Relaxed structures: Pt3Ge

Hydrostatic pressure was applied to Pt3Ge. The atoms and the lattice relaxed at each pressure.

Pt3Ge (I4/mcm), unstable to distortion according to a learned potential, relaxed in r2SCAN (VASP):
{"group": "I4/mcm", "cell": {"a": 5.536, "c": 7.99}, "sites": [["Ge", "4b", 0, 0.5, 0.25], ["Pt", "4a", 0, 0, 0.25], ["Pt", "8h", 0.1916, 0.3084, 0.5]]}

Pt3Ge (I4/mcm), unstable to distortion according to a learned potential, relaxed in PBEsol (Quantum ESPRESSO):
{"group": "I4/mcm", "cell": {"a": 5.487, "c": 7.953}, "sites": [["Ge", "4b", 0, 0.5, 0.25], ["Pt", "4a", 0, 0, 0.25], ["Pt", "8h", 0.1952, 0.3048, 0.5]]}

Pt3Ge (I4/mcm), at 3 GPa, relaxed in r2SCAN (VASP):
{"group": "I4/mcm", "cell": {"a": 5.508, "c": 7.966}, "sites": [["Ge", "4b", 0, 0.5, 0.25], ["Pt", "4a", 0, 0, 0.25], ["Pt", "8h", 0.1923, 0.3077, 0.5]]}

Pt3Ge (I4/mcm), at 3 GPa, relaxed in PBEsol (Quantum ESPRESSO):
{"group": "I4/mcm", "cell": {"a": 5.463, "c": 7.928}, "sites": [["Ge", "4b", 0, 0.5, 0.25], ["Pt", "4a", 0, 0, 0.25], ["Pt", "8h", 0.1958, 0.3042, 0.5]]}

Pt3Ge (I4/mcm), at 6 GPa, relaxed in r2SCAN (VASP):
{"group": "I4/mcm", "cell": {"a": 5.483, "c": 7.943}, "sites": [["Ge", "4b", 0, 0.5, 0.25], ["Pt", "4a", 0, 0, 0.25], ["Pt", "8h", 0.1929, 0.3071, 0.5]]}

Pt3Ge (I4/mcm), at 6 GPa, relaxed in PBEsol (Quantum ESPRESSO):
{"group": "I4/mcm", "cell": {"a": 5.44, "c": 7.904}, "sites": [["Ge", "4b", 0, 0.5, 0.25], ["Pt", "4a", 0, 0, 0.25], ["Pt", "8h", 0.1963, 0.3037, 0.5]]}

Pt3Ge (I4/mcm), at 9 GPa, relaxed in r2SCAN (VASP):
{"group": "I4/mcm", "cell": {"a": 5.46, "c": 7.92}, "sites": [["Ge", "4b", 0, 0.5, 0.25], ["Pt", "4a", 0, 0, 0.25], ["Pt", "8h", 0.1935, 0.3065, 0.5]]}
